Relaxed structures: Na3RbF4

The Rb and Na atoms of Na3RbF4 were arranged in different patterns on the sites that they share. All patterns used one cell of 16 atoms with 8 of these sites, and the atoms and the lattice relaxed.

Na3RbF4 (Cmmm), Imma order with 42% unlike pairs, relaxed in PBE (GPAW):
{"group": "Cmmm", "cell": {"a": 7.124, "b": 10.032, "c": 3.519}, "sites": [["F", "4g", 0.2179, 0.5, 0], ["F", "4j", 0, 0.2648, 0.5], ["Na", "2c", 0, 0.5, 0.5], ["Na", "4e", 0.25, 0.25, 0], ["Rb", "2d", 0, 0, 0.5]]}
